Relaxed structures: Ni6CuGe

One point defect at a time was put into Ni6CuGe: Ni vacancy (site 1 of 2); Ni vacancy (site 2 of 2); He interstitial. The perfect cell has 24 atoms. Its lattice was held, and the atoms relaxed.

A neutral Ni vacancy (site 1 of 2) in Ni6CuGe (P-6m2), 24-atom cell, spin-polarized, relaxed in PBEsol:
23
Lattice="2.4831 4.3008 -4.0363 2.4831 -4.3008 -4.0363 -4.9662 0 -4.0363" pbc="T T T"
Ni -0.011 -1.434 -10.078
Ni -1.237 0.714 -10.091
Cu -2.473 -4.277 -8.073
Ni 1.198 -2.163 -8.069
Ni -2.471 0.006 -8.071
Cu -0.016 -0.02 -8.072
Ni 2.48 0.019 -8.071
Ni -1.26 2.144 -8.074
Ni -1.246 -3.575 -6.067
Ni 1.238 -3.577 -6.059
Ge -2.459 -1.448 -6.101
Ni -0.006 -1.439 -6.07
Ni 1.243 0.713 -6.057
Ge -0.003 2.869 -6.054
Ge 2.508 -1.447 -6.007
Ni -3.723 0.725 -6.039
Ni -1.249 0.717 -6.05
Ni -1.229 -2.157 -4.046
Ni 1.243 -2.164 -4.038
Ni -2.494 0.044 -4.04
Cu 0.002 -0.001 -4.036
Ni 1.254 2.143 -4.026
Ni 0.004 -1.433 -2.015

A neutral Ni vacancy (site 2 of 2) in Ni6CuGe (P-6m2), 24-atom cell, spin-polarized, relaxed in PBEsol:
23
Lattice="2.4831 4.3008 -4.0363 2.4831 -4.3008 -4.0363 -4.9662 0 -4.0363" pbc="T T T"
Ni 0 -1.427 -10.096
Ni -1.223 -2.164 -8.064
Ni -2.486 0.019 -8.066
Cu -0.004 0.002 -8.073
Ni 2.484 0.019 -8.103
Ni -1.26 2.143 -8.079
Ni 1.225 -2.161 -8.042
Ni -1.227 -3.589 -6.064
Ge 2.459 -1.484 -6.054
Ge -2.489 -1.43 -6.054
Ni -3.714 0.728 -6.05
Ni 3.716 0.692 -6.075
Ge 0.032 2.914 -6.055
Ni 2.478 2.852 -6.059
Ni 0.012 -1.444 -6.044
Ni -1.225 0.737 -6.034
Ni 1.236 0.714 -6.049
Ni 1.224 -2.163 -4.058
Ni -1.22 -2.16 -4.045
Ni -2.481 0.022 -4.014
Cu -0.015 0.01 -3.993
Ni 1.251 2.145 -4.036
Cu -0.016 0.008 -0.044

A neutral He interstitial in Ni6CuGe (P-6m2), 24-atom cell, spin-polarized, relaxed in PBEsol:
25
Lattice="2.4831 4.3008 -4.0363 2.4831 -4.3008 -4.0363 -4.9662 0 -4.0363" pbc="T T T"
Ni -0.105 -1.432 -10.056
Ni 1.19 0.62 -10.06
Ni -1.242 0.717 -10.059
Cu -0.052 -0.023 -8.119
Ni -1.279 -2.195 -8.024
Ni 1.187 -2.175 -8.02
Ni 2.439 -0.005 -8.023
Cu 4.916 -0.028 -8.031
Ni -1.314 2.123 -8.029
Ni 1.194 2.122 -8.021
He -0.055 -0.059 -6.111
Ni -0.051 -1.714 -5.994
Ge -2.524 -1.459 -6.007
Ge 2.426 -1.456 -6.007
Ni -1.487 0.813 -5.998
Ni 1.389 0.813 -5.994
Ge -0.051 2.831 -6.008
Ni 2.49 2.873 -6.009
Ni 1.188 -2.195 -3.992
Ni -2.541 -0.012 -3.994
Ni 2.435 -0.021 -3.984
Ni 1.208 2.129 -3.991
Cu -0.044 -0.022 -3.949
Ni -1.285 0.619 -1.97
Ni 1.139 0.717 -1.968
